Relaxed structures: GaAlN2

In GaAlN2 at 0.5 GPa, every Al atom was replaced by In or Sb. Each began in the structure of GaAlN2, and the atoms and the lattice relaxed at 0.5 GPa within its symmetry.

GaInN2 (P3m1), at 0.5 GPa, relaxed in PBE (VASP):
{"group": "P3m1", "cell": {"a": 3.394, "c": 5.556}, "sites": [["Ga", "1b", "1/3", "2/3", 0.502], ["In", "1a", 0, 0, 0.9996], ["N", "1a", 0, 0, 0.3946], ["N", "1b", "1/3", "2/3", 0.8518]]}

GaSbN2 (P3m1), at 0.5 GPa, relaxed in PBE (VASP):
{"group": "P3m1", "cell": {"a": 3.261, "c": 7.223}, "sites": [["Ga", "1b", "1/3", "2/3", 0.5029], ["N", "1a", 0, 0, 0.4688], ["N", "1b", "1/3", "2/3", 0.8139], ["Sb", "1a", 0, 0, 0.9625]]}
